Relaxed structures: CoAl6

Films of CoAl6 with (100) faces were cut to different thicknesses. Each has the bulk's composition, and bare surfaces. The in-plane lattice was held at the bulk's, and all atoms relaxed.

The (100) surface of CoAl6 (I4/mmm), 4.2 Å film, relaxed in PBEsol (VASP):
21
Lattice="26.7323 0 0 0 2.7811 0 0 0 15.7893" pbc="T T F"
Al 3.616 1.391 6.491
Al 7.718 1.391 6.51
Al 11.84 1.391 6.533
Al 14.892 1.391 6.533
Al 19.015 1.391 6.51
Al 23.116 1.391 6.491
Co 0 1.391 6.772
Al 1.622 0 7.895
Al 5.646 0 7.895
Al 9.764 0 7.895
Co 13.366 0 7.895
Al 16.969 0 7.895
Al 21.086 0 7.895
Al 25.11 0 7.895
Co 0 1.391 9.017
Al 3.616 1.391 9.298
Al 7.718 1.391 9.28
Al 11.84 1.391 9.256
Al 14.892 1.391 9.256
Al 19.015 1.391 9.28
Al 23.116 1.391 9.298

The (100) surface of CoAl6 (I4/mmm), 5.6 Å film, relaxed in PBEsol (VASP):
28
Lattice="26.7323 0 0 0 2.7811 0 0 0 17.1839" pbc="T T F"
Al 11.695 1.391 5.794
Al 15.037 1.391 5.794
Al 2.2 1.391 6.399
Al 24.533 1.391 6.399
Co 13.366 0 6.918
Al 9.582 0 7.162
Al 17.15 0 7.162
Co 0 1.391 7.359
Al 7.049 1.391 7.372
Al 19.684 1.391 7.372
Al 4.457 0 7.52
Al 22.275 0 7.52
Al 11.969 1.391 8.464
Al 14.763 1.391 8.464
Al 1.397 0 8.719
Al 25.336 0 8.719
Al 8.909 1.391 9.664
Al 17.823 1.391 9.664
Al 6.317 0 9.812
Co 13.366 0 9.825
Al 20.415 0 9.812
Al 3.784 1.391 10.022
Al 22.948 1.391 10.022
Co 0 1.391 10.266
Al 11.166 0 10.785
Al 15.566 0 10.785
Al 1.671 0 11.39
Al 25.062 0 11.39

The (100) surface of CoAl6 (I4/mmm), 7.0 Å film, relaxed in PBEsol (VASP):
35
Lattice="26.7323 0 0 0 2.7811 0 0 0 18.5786" pbc="T T F"
Al 3.498 1.391 6.567
Al 7.674 1.391 6.584
Al 11.807 1.391 6.589
Al 14.925 1.391 6.589
Al 19.058 1.391 6.584
Al 23.235 1.391 6.567
Co 0 1.391 6.708
Co 13.366 0 7.831
Al 1.466 0 7.895
Al 5.621 0 7.87
Al 9.772 0 7.87
Al 16.96 0 7.87
Al 21.111 0 7.87
Al 25.266 0 7.895
Co 0 1.391 9.289
Al 3.589 1.391 9.289
Al 7.653 1.391 9.289
Al 11.928 1.391 9.289
Al 14.804 1.391 9.289
Al 19.08 1.391 9.289
Al 23.143 1.391 9.289
Al 1.466 0 10.683
Al 5.621 0 10.709
Al 9.772 0 10.709
Co 13.366 0 10.747
Al 16.96 0 10.709
Al 21.111 0 10.709
Al 25.266 0 10.683
Co 0 1.391 11.871
Al 3.498 1.391 12.012
Al 7.674 1.391 11.994
Al 11.807 1.391 11.99
Al 14.925 1.391 11.99
Al 19.058 1.391 11.994
Al 23.235 1.391 12.012
